Relaxed structures: ZnGaPO

In ZnGaPO, a fraction x of the Ga atoms was replaced by Al. Every composition used one cell of 16 atoms with 4 of these sites, and the atoms and the lattice relaxed.

Zn4AlGa3P4O4 (P1), relaxed in PBEsol:
16
Lattice="6.0659 0.0017 -0.0002 0.002 7.0003 0.0029 -0.0002 0.0024 5.8271" pbc="T T T"
Zn 0.651 0.73 0.225
Zn 3.662 6.274 0.224
P 3.508 2.476 2.137
P 0.478 4.516 2.106
O 0.529 0.749 2.276
O 3.563 6.249 2.275
Ga 5.742 2.429 2.751
Ga 2.707 4.573 2.75
Zn 2.393 0.723 3.136
Zn 5.43 6.271 3.108
P 5.606 2.486 5.056
P 2.549 4.522 5.052
O 2.512 0.752 5.191
O 5.557 6.214 5.192
Al 0.286 4.643 5.611
Ga 3.369 2.43 5.659

Zn2AlGaP2O2 (Pc), relaxed in PBEsol:
{"group": "Pc", "cell": {"a": 5.821, "b": 6.997, "c": 6.064, "beta": 90.02}, "sites": [["Al", "2a", 0.0369, 0.3376, 0.5485], ["Ga", "2a", 0.5266, 0.347, 0.9459], ["O", "2a", 0.1081, 0.1128, 0.4172], ["O", "2a", 0.6088, 0.107, 0.0873], ["P", "2a", 0.131, 0.3547, 0.9221], ["P", "2a", 0.6378, 0.3548, 0.5787], ["Zn", "2a", 0.4658, 0.1046, 0.3953], ["Zn", "2a", 0.9605, 0.1045, 0.105]]}

Zn4Al3GaP4O4 (P1), relaxed in PBEsol:
16
Lattice="6.0616 -0.0004 0.0015 -0.0005 6.9925 0.0031 0.0014 0.0026 5.8154" pbc="T T T"
Zn 0.636 0.732 0.238
Zn 3.665 6.254 0.213
P 3.494 2.483 2.12
P 0.486 4.508 2.115
O 0.521 0.746 2.283
O 3.54 6.203 2.284
Al 2.741 4.631 2.709
Ga 5.722 2.428 2.76
Zn 2.385 0.738 3.118
Zn 5.439 6.255 3.118
P 2.56 4.511 5.029
P 5.591 2.481 5.063
O 2.532 0.789 5.193
O 5.561 6.204 5.194
Al 3.326 2.366 5.611
Al 0.302 4.632 5.61
